Crystal record: Ni12AlGaSi2 (I4/mmm)

Ni12AlGaSi2 was built from Ni6GaSi (P4/mmm) by replacing 50% of the Ga by Al in an ordered pattern.

We optimised the atoms and lattice with plane-wave LDA in Quantum ESPRESSO, keeping the symmetry. For comparison we relaxed it with the machine-learned potential PET-OMat-S and revTPSS (VASP).

Computing times, on virtual CPUs of a shared server
Method | k-points | One run
LDA (Quantum ESPRESSO) | 7×7×7 | 4.2 min on 16 CPUs
revTPSS (VASP) | 7×7×7 | not given
PET-OMat-S | n/a | under 1 s on 1 CPU
One run is the wall time to compute the 16-atom cell from scratch, at fixed geometry with those k-points, plus any analysis of its bands, orbitals and charges, which differs between methods.

The density of states is a broadened average over interpolated bands, and can be 20% or more from the value at the Fermi level itself. The orbitals' densities at the program's own Fermi level add up to more than the LDA density of states. Two such values in three are over 10% too low, and some by half. The properties listed below are for a state with no moment on Ni.

Formation energy (eV/atom): LDA gives −0.462, PET-OMat-S gives −0.408
Volume per atom (Å³): LDA gives 10.34, PET-OMat-S gives 11.01, revTPSS gives 10.59
Bulk modulus (GPa): PET-OMat-S gives 203
Density of states within 0.4 eV of E_F (states/eV per atom): LDA gives 0.71, revTPSS gives 0.72

It has no band gap in LDA, and the states at the Fermi level are mainly Ni d.

At 0 K, PET-OMat-S finds no imaginary vibration in a supercell of 64 atoms.

The crystal is tetragonal (I4/mmm). Its primitive cell in fractional coordinates:
a, b, c = 4.894, 4.894, 7.725 Å; α, β, γ = 108.47°, 108.47°, 90°
Si 0.2488 0.2488 0.4976
Si 0.7512 0.7512 0.5024
Ni 0 0.5 0
Ni 0.5 0 0
Ni 0.25 0.75 0.5
Ni 0.75 0.25 0.5
Ni 0.8788 0.8788 0.2573
Ni 0.3786 0.3786 0.2573
Ni 0.1212 0.1212 0.7427
Ni 0.6214 0.6214 0.7427
Ni 0.3786 0.8788 0.2573
Ni 0.8788 0.3786 0.2573
Ni 0.6214 0.1212 0.7427
Ni 0.1212 0.6214 0.7427
Al 0 0 0
Ga 0.5 0.5 0